Relaxed structures: Sb3Te2Se2

Films of Sb3Te2Se2 were cut with (001), (010) or (110) faces. Each has the bulk's composition, and bare surfaces. Indices refer to the conventional cell of the ordered crystal (C2/m). The in-plane lattice was held at the bulk's, and all atoms relaxed.

The (001) surface of Sb3Te2Se2 (C2/m), 14.3 Å film, relaxed in r2SCAN:
14
Lattice="7.3832 0.0811 0 -1.2545 4.0369 0 0 0 25.6838" pbc="T T F"
Te 4.132 3.497 6.108
Sb 3.246 1.009 7.215
Se 0.512 2.373 8.504
Sb 5.611 3.957 9.096
Se 4.277 1.329 9.687
Sb 1.83 2.782 10.986
Te 0.703 0.218 11.921
Te 3.576 3.325 13.763
Sb 2.449 0.761 14.698
Se 0.001 2.214 15.996
Sb 4.796 3.704 16.588
Se 3.766 1.17 17.18
Sb 1.032 2.534 18.469
Te 0.146 0.045 19.576

The (001) surface of Sb3Te2Se2 (C2/m), 14.3 Å film, relaxed in PBEsol:
14
Lattice="7.1751 -0.0016 0 -1.2647 4.0697 0 0 0 25.6838" pbc="T T F"
Te 4.153 3.522 6.492
Sb 3.106 0.965 7.47
Se 0.588 2.414 8.5
Sb 5.403 3.91 9.18
Se 4.228 1.314 9.903
Sb 1.784 2.786 10.982
Te 0.687 0.214 12.004
Te 3.431 3.298 13.679
Sb 2.335 0.726 14.702
Se -0.11 2.197 15.78
Sb 4.626 3.669 16.504
Se 3.53 1.097 17.184
Sb 1.013 2.546 18.214
Te 5.875 4.057 19.192

The (010) surface of Sb3Te2Se2 (C2/m), 10.7 Å film, relaxed in r2SCAN:
35
Lattice="7.4259 -0.0213 0 -1.2718 14.0922 0 0 0 21.522" pbc="T T F"
Te 4.199 5.353 6.47
Te 1.955 8.718 6.47
Se 6.666 1.814 6.551
Sb 1.357 3.485 6.554
Sb -0.636 7.046 6.589
Sb 4.797 10.585 6.554
Se -0.512 12.257 6.551
Sb 0 0 8.31
Te 2.671 1.908 8.465
Sb 5.184 3.784 8.544
Se 0.319 5.385 8.483
Se 5.835 8.686 8.483
Sb 0.971 10.287 8.544
Te 3.483 12.163 8.465
Se 6.618 1.904 10.761
Sb 1.315 3.326 10.761
Te 4.149 5.426 10.761
Sb -0.636 7.046 10.761
Te 2.006 8.644 10.761
Sb 4.839 10.745 10.761
Se -0.464 12.166 10.761
Sb 5.184 3.784 12.978
Se 0.319 5.385 13.039
Se 5.835 8.686 13.039
Sb 0.971 10.287 12.978
Te 2.671 1.908 13.057
Te 3.483 12.163 13.057
Sb 0 0 13.212
Sb -0.636 7.046 14.933
Se 6.666 1.814 14.971
Sb 1.357 3.485 14.968
Sb 4.797 10.585 14.968
Se -0.512 12.257 14.971
Te 4.199 5.353 15.052
Te 1.955 8.718 15.052

The (010) surface of Sb3Te2Se2 (C2/m), 10.7 Å film, relaxed in PBEsol:
35
Lattice="7.1991 -0.0013 0 -1.1963 13.6505 0 0 0 21.522" pbc="T T F"
Te 4.053 5.206 6.482
Te 1.95 8.443 6.482
Sb 1.431 3.42 6.599
Sb -0.598 6.825 6.569
Sb 4.572 10.229 6.599
Se 6.393 1.807 6.695
Se -0.39 11.843 6.695
Sb 0 0 8.511
Te 2.654 1.755 8.501
Se 0.379 5.193 8.542
Se 5.624 8.456 8.542
Te 3.349 11.894 8.501
Sb 5.116 3.602 8.571
Sb 0.887 10.047 8.571
Se 6.386 1.892 10.761
Sb 1.432 3.384 10.761
Te 3.941 5.319 10.761
Sb -0.598 6.825 10.761
Te 2.061 8.33 10.761
Sb 4.571 10.266 10.761
Se -0.383 11.757 10.761
Sb 0 0 13.011
Te 2.654 1.755 13.021
Sb 5.116 3.602 12.951
Se 0.379 5.193 12.98
Se 5.624 8.456 12.98
Sb 0.887 10.047 12.951
Te 3.349 11.894 13.021
Se 6.393 1.807 14.827
Se -0.39 11.843 14.827
Sb 1.431 3.42 14.923
Sb 4.572 10.229 14.923
Te 4.053 5.206 15.04
Sb -0.598 6.825 14.953
Te 1.95 8.443 15.04

The (110) surface of Sb3Te2Se2 (C2/m), 12.2 Å film, relaxed in r2SCAN:
21
Lattice="7.4259 -0.0203 0 -0.6359 7.3558 0 0 0 24.1695" pbc="T T F"
Se 6.352 0.911 6.753
Sb 1.118 2.372 7.021
Te 4.212 4.503 7.605
Sb 6.653 5.918 7.983
Te 2.669 0.533 8.435
Sb 5.239 2.278 9.045
Se 0.289 3.563 9.438
Se 6.052 6.912 10.399
Sb 1.573 1.234 11.116
Te 3.988 3.148 11.792
Sb 6.797 4.727 12.085
Te 2.18 6.326 12.377
Sb 5.232 0.884 13.053
Se 0.117 2.562 13.771
Se 5.88 5.911 14.731
Sb 0.929 7.196 15.124
Te 4.135 1.586 15.735
Sb 6.942 3.536 16.186
Te 1.956 4.971 16.564
Sb 5.051 7.102 17.148
Se 0.452 1.207 17.417

The (110) surface of Sb3Te2Se2 (C2/m), 12.2 Å film, relaxed in PBEsol:
21
Lattice="7.1991 -0.0013 0 -0.5981 7.1502 0 0 0 24.1695" pbc="T T F"
Se 6.159 0.989 6.749
Sb 1.19 2.436 7.102
Te 3.947 4.439 7.658
Sb 6.454 5.827 7.96
Te 2.601 0.417 8.449
Sb 5.047 2.218 9.065
Se 0.339 3.525 9.484
Se 5.785 6.798 10.441
Sb 1.448 1.24 11.128
Te 3.867 3.122 11.781
Sb 6.601 4.613 12.085
Te 2.136 6.104 12.389
Sb 5.154 0.837 13.041
Se 0.219 2.429 13.729
Se 5.665 5.701 14.685
Sb 0.956 7.008 15.104
Te 4.001 1.66 15.721
Sb 6.749 3.398 16.209
Te 2.057 4.788 16.512
Sb 4.814 6.791 17.067
Se 0.443 1.087 17.42
